Ca2NiO3Br (P4/nmm)

Ca2NiO3Br was built from Ca2FeO3Br (P4/nmm) by replacing Fe by Ni.

How was it computed?
r2SCAN+D3(BJ): meta-GGA DFT (our DFT code), gave the structure
rVV10: plane-wave DFT (our DFT code), relaxed for itself

Computing times, on virtual CPUs of a shared AMD EPYC server
Method | k-points | One run
r2SCAN+D3(BJ) (our DFT code) | 8×8×2 | 1.9 min on 1 CPU
rVV10 (our DFT code) | 8×8×2 | 74 s on 1 CPU
MN15-L (VASP) | 8×8×2 | not given
r2SCAN (our DFT code) | 8×8×2 | 70 s on 1 CPU
HISS (our DFT code) | 5×5×1 | 83 s on 2 CPUs
HSE06+D3(BJ) (our DFT code) | 8×8×2 | 2.4 min on 8 CPUs
PBEsol+DMFT (w2dynamics) | 10×10×2 | not given
One run is the wall time to compute the 14-atom cell from scratch, at fixed geometry with those k-points, plus any analysis of its bands, orbitals and charges, which differs between methods. DMFT's k-points and times are for primitive cells, which can have fewer atoms, and one run covers its bands and all the iterations of its loop.

r2SCAN+D3(BJ) tends to overstate a metal's moments. r2SCAN+D3(BJ) often misses the gap of magnetic compounds like this one. The formation energy's elemental references include the Br2 molecule. Bulk Ca2NiO3Br was computed with parallel spins. At its relaxed geometry under rVV10, the lower of two antiparallel starts ends within 15 meV per magnetic atom, so the true order is left open. That test may not hold for r2SCAN+D3(BJ), which finds much larger moments.

Where are the atoms?
The crystal is tetragonal (P4/nmm). Its primitive cell in POSCAR format:
Ca2NiO3Br
1.0
3.7013 0 0
0 3.7013 0
0 0 14.9594
O Ca Ni Br
6 4 2 2
Direct
0.5 0 0.9359
0 0.5 0.0641
0 0 0.2102
0.5 0.5 0.7898
0.5 0.5 0.2102
0 0 0.7898
0.5 0 0.0851
0 0.5 0.9149
0.5 0 0.3094
0 0.5 0.6906
0.5 0 0.8093
0 0.5 0.1907
0.5 0 0.5954
0 0.5 0.4046

What does the calculation predict?
Formation energy (eV/atom): r2SCAN+D3(BJ) gives −2.344, rVV10 gives −2.221
Spin moment per atom (μB): r2SCAN+D3(BJ) gives 0.14, rVV10 gives 0.14
Volume per atom (Å³): r2SCAN+D3(BJ) gives 14.64, rVV10 gives 15.19
Bulk modulus (GPa): r2SCAN+D3(BJ) gives 58, rVV10 gives 57

It has no band gap in r2SCAN+D3(BJ), and the states at the Fermi level are mainly O p and Ni d. Dynamical mean-field theory (PBEsol+DMFT in w2dynamics; U = 8.9 eV and J = 0.93 eV on Ni d; a static U of 3 eV on Br p and 8 eV on O p) describes the paramagnet at 600 K. Such results depend on U and J, and some true Mott insulators stay metals. The paramagnet is a metal whose quasiparticles are damped, so its mass enhancement is rough. It has a mass enhancement of 2.8 and unscreened d moments of up to 0.9 μB.

What is known of its stability?
At 0 K, rVV10 finds no imaginary vibration at the zone centre.